Relaxed structures: ZrCu2Zn

In ZrCu2Zn, every Cu atom was replaced by Ir, Pt or Au. Each began in the structure of ZrCu2Zn, and the atoms and the lattice relaxed within its symmetry.

ZrCu2Zn (Fm-3m), relaxed in SOGGA (VASP):
{"group": "Fm-3m", "cell": {"a": 6.109}, "sites": [["Cu", "8c", 0.25, 0.25, 0.25], ["Zn", "4b", 0, 0, 0.5], ["Zr", "4a", 0, 0, 0]]}

ZrCu2Zn (Fm-3m), relaxed in optB88-vdW (VASP):
{"group": "Fm-3m", "cell": {"a": 6.212}, "sites": [["Cu", "8c", 0.25, 0.25, 0.25], ["Zn", "4b", 0, 0, 0.5], ["Zr", "4a", 0, 0, 0]]}

ZrCu2Zn (Fm-3m), relaxed in rSCAN (GPAW):
{"group": "Fm-3m", "cell": {"a": 6.16}, "sites": [["Cu", "8c", 0.25, 0.25, 0.25], ["Zn", "4b", 0, 0, 0.5], ["Zr", "4a", 0, 0, 0]]}

ZrCu2Zn (Fm-3m), relaxed in HSEsol (our DFT code):
{"group": "Fm-3m", "cell": {"a": 6.136}, "sites": [["Cu", "8c", 0.25, 0.25, 0.25], ["Zn", "4b", 0, 0, 0.5], ["Zr", "4a", 0, 0, 0]]}

ZrCu2Zn (Fm-3m), relaxed in HSE06 (our DFT code):
{"group": "Fm-3m", "cell": {"a": 6.205}, "sites": [["Cu", "8c", 0.25, 0.25, 0.25], ["Zn", "4b", 0, 0, 0.5], ["Zr", "4a", 0, 0, 0]]}

ZrCu2Zn (Fm-3m), relaxed in LDA (SIESTA):
{"group": "Fm-3m", "cell": {"a": 6.015}, "sites": [["Cu", "8c", 0.25, 0.25, 0.25], ["Zn", "4b", 0, 0, 0.5], ["Zr", "4a", 0, 0, 0]]}

ZrIr2Zn (Fm-3m), relaxed in SOGGA (VASP):
{"group": "Fm-3m", "cell": {"a": 6.251}, "sites": [["Ir", "8c", 0.25, 0.25, 0.25], ["Zn", "4b", 0, 0, 0.5], ["Zr", "4a", 0, 0, 0]]}

ZrIr2Zn (Fm-3m), relaxed in optB88-vdW (VASP):
{"group": "Fm-3m", "cell": {"a": 6.351}, "sites": [["Ir", "8c", 0.25, 0.25, 0.25], ["Zn", "4b", 0, 0, 0.5], ["Zr", "4a", 0, 0, 0]]}

ZrIr2Zn (Fm-3m), relaxed in rSCAN (GPAW):
{"group": "Fm-3m", "cell": {"a": 6.296}, "sites": [["Ir", "8c", 0.25, 0.25, 0.25], ["Zn", "4b", 0, 0, 0.5], ["Zr", "4a", 0, 0, 0]]}

ZrIr2Zn (Fm-3m), relaxed in HSEsol (our DFT code):
{"group": "Fm-3m", "cell": {"a": 6.243}, "sites": [["Ir", "8c", 0.25, 0.25, 0.25], ["Zn", "4b", 0, 0, 0.5], ["Zr", "4a", 0, 0, 0]]}

ZrPt2Zn (Fm-3m), unstable to distortion according to a learned potential, relaxed in r2SCAN (our DFT code):
{"group": "Fm-3m", "cell": {"a": 6.424}, "sites": [["Pt", "8c", 0.25, 0.25, 0.25], ["Zn", "4b", 0, 0, 0.5], ["Zr", "4a", 0, 0, 0]]}

ZrPt2Zn (Fm-3m), unstable to distortion according to a learned potential, relaxed in PBEsol (our DFT code):
{"group": "Fm-3m", "cell": {"a": 6.383}, "sites": [["Pt", "8c", 0.25, 0.25, 0.25], ["Zn", "4b", 0, 0, 0.5], ["Zr", "4a", 0, 0, 0]]}

ZrPt2Zn (Fm-3m), unstable to distortion according to a learned potential, relaxed in SOGGA (VASP):
{"group": "Fm-3m", "cell": {"a": 6.362}, "sites": [["Pt", "8c", 0.25, 0.25, 0.25], ["Zn", "4b", 0, 0, 0.5], ["Zr", "4a", 0, 0, 0]]}

ZrPt2Zn (Fm-3m), unstable to distortion according to a learned potential, relaxed in optB88-vdW (VASP):
{"group": "Fm-3m", "cell": {"a": 6.471}, "sites": [["Pt", "8c", 0.25, 0.25, 0.25], ["Zn", "4b", 0, 0, 0.5], ["Zr", "4a", 0, 0, 0]]}

ZrPt2Zn (Fm-3m), unstable to distortion according to a learned potential, relaxed in rSCAN (GPAW):
{"group": "Fm-3m", "cell": {"a": 6.422}, "sites": [["Pt", "8c", 0.25, 0.25, 0.25], ["Zn", "4b", 0, 0, 0.5], ["Zr", "4a", 0, 0, 0]]}

ZrPt2Zn (Fm-3m), unstable to distortion according to a learned potential, relaxed in HSEsol (our DFT code):
{"group": "Fm-3m", "cell": {"a": 6.371}, "sites": [["Pt", "8c", 0.25, 0.25, 0.25], ["Zn", "4b", 0, 0, 0.5], ["Zr", "4a", 0, 0, 0]]}

ZrPt2Zn (Fm-3m), unstable to distortion according to a learned potential, relaxed in HSE06 (our DFT code):
{"group": "Fm-3m", "cell": {"a": 6.425}, "sites": [["Pt", "8c", 0.25, 0.25, 0.25], ["Zn", "4b", 0, 0, 0.5], ["Zr", "4a", 0, 0, 0]]}

ZrPt2Zn (Fm-3m), unstable to distortion according to a learned potential, relaxed in LDA (SIESTA):
{"group": "Fm-3m", "cell": {"a": 6.331}, "sites": [["Pt", "8c", 0.25, 0.25, 0.25], ["Zn", "4b", 0, 0, 0.5], ["Zr", "4a", 0, 0, 0]]}

ZrAu2Zn (Fm-3m), relaxed in r2SCAN (our DFT code):
{"group": "Fm-3m", "cell": {"a": 6.577}, "sites": [["Au", "8c", 0.25, 0.25, 0.25], ["Zn", "4b", 0, 0, 0.5], ["Zr", "4a", 0, 0, 0]]}

ZrAu2Zn (Fm-3m), relaxed in PBEsol (our DFT code):
{"group": "Fm-3m", "cell": {"a": 6.528}, "sites": [["Au", "8c", 0.25, 0.25, 0.25], ["Zn", "4b", 0, 0, 0.5], ["Zr", "4a", 0, 0, 0]]}

ZrAu2Zn (Fm-3m), relaxed in SOGGA (VASP):
{"group": "Fm-3m", "cell": {"a": 6.503}, "sites": [["Au", "8c", 0.25, 0.25, 0.25], ["Zn", "4b", 0, 0, 0.5], ["Zr", "4a", 0, 0, 0]]}

ZrAu2Zn (Fm-3m), relaxed in optB88-vdW (VASP):
{"group": "Fm-3m", "cell": {"a": 6.622}, "sites": [["Au", "8c", 0.25, 0.25, 0.25], ["Zn", "4b", 0, 0, 0.5], ["Zr", "4a", 0, 0, 0]]}

ZrAu2Zn (Fm-3m), relaxed in rSCAN (GPAW):
{"group": "Fm-3m", "cell": {"a": 6.582}, "sites": [["Au", "8c", 0.25, 0.25, 0.25], ["Zn", "4b", 0, 0, 0.5], ["Zr", "4a", 0, 0, 0]]}

ZrAu2Zn (Fm-3m), relaxed in HSEsol (our DFT code):
{"group": "Fm-3m", "cell": {"a": 6.524}, "sites": [["Au", "8c", 0.25, 0.25, 0.25], ["Zn", "4b", 0, 0, 0.5], ["Zr", "4a", 0, 0, 0]]}

ZrAu2Zn (Fm-3m), relaxed in HSE06 (our DFT code):
{"group": "Fm-3m", "cell": {"a": 6.586}, "sites": [["Au", "8c", 0.25, 0.25, 0.25], ["Zn", "4b", 0, 0, 0.5], ["Zr", "4a", 0, 0, 0]]}

ZrAu2Zn (Fm-3m), relaxed in LDA (SIESTA):
{"group": "Fm-3m", "cell": {"a": 6.434}, "sites": [["Au", "8c", 0.25, 0.25, 0.25], ["Zn", "4b", 0, 0, 0.5], ["Zr", "4a", 0, 0, 0]]}

ZrIr2Zn (Fm-3m), held on the lattice of ZrCu2Zn, relaxed in r2SCAN (our DFT code):
{"group": "Fm-3m", "cell": {"a": 6.161}, "sites": [["Ir", "8c", 0.25, 0.25, 0.25], ["Zn", "4b", 0, 0, 0.5], ["Zr", "4a", 0, 0, 0]]}

ZrIr2Zn (Fm-3m), held on the lattice of ZrCu2Zn, relaxed in PBEsol (our DFT code):
{"group": "Fm-3m", "cell": {"a": 6.123}, "sites": [["Ir", "8c", 0.25, 0.25, 0.25], ["Zn", "4b", 0, 0, 0.5], ["Zr", "4a", 0, 0, 0]]}

ZrIr2Zn (Fm-3m), held on the lattice of ZrCu2Zn, relaxed in SOGGA (VASP):
{"group": "Fm-3m", "cell": {"a": 6.109}, "sites": [["Ir", "8c", 0.25, 0.25, 0.25], ["Zn", "4b", 0, 0, 0.5], ["Zr", "4a", 0, 0, 0]]}

ZrIr2Zn (Fm-3m), held on the lattice of ZrCu2Zn, relaxed in optB88-vdW (VASP):
{"group": "Fm-3m", "cell": {"a": 6.212}, "sites": [["Ir", "8c", 0.25, 0.25, 0.25], ["Zn", "4b", 0, 0, 0.5], ["Zr", "4a", 0, 0, 0]]}

ZrIr2Zn (Fm-3m), held on the lattice of ZrCu2Zn, relaxed in rSCAN (GPAW):
{"group": "Fm-3m", "cell": {"a": 6.16}, "sites": [["Ir", "8c", 0.25, 0.25, 0.25], ["Zn", "4b", 0, 0, 0.5], ["Zr", "4a", 0, 0, 0]]}

ZrIr2Zn (Fm-3m), held on the lattice of ZrCu2Zn, relaxed in HSEsol (our DFT code):
{"group": "Fm-3m", "cell": {"a": 6.136}, "sites": [["Ir", "8c", 0.25, 0.25, 0.25], ["Zn", "4b", 0, 0, 0.5], ["Zr", "4a", 0, 0, 0]]}

ZrIr2Zn (Fm-3m), held on the lattice of ZrCu2Zn, relaxed in HSE06 (our DFT code):
{"group": "Fm-3m", "cell": {"a": 6.205}, "sites": [["Ir", "8c", 0.25, 0.25, 0.25], ["Zn", "4b", 0, 0, 0.5], ["Zr", "4a", 0, 0, 0]]}

ZrIr2Zn (Fm-3m), held on the lattice of ZrCu2Zn, relaxed in LDA (SIESTA):
{"group": "Fm-3m", "cell": {"a": 6.016}, "sites": [["Ir", "8c", 0.25, 0.25, 0.25], ["Zn", "4b", 0, 0, 0.5], ["Zr", "4a", 0, 0, 0]]}
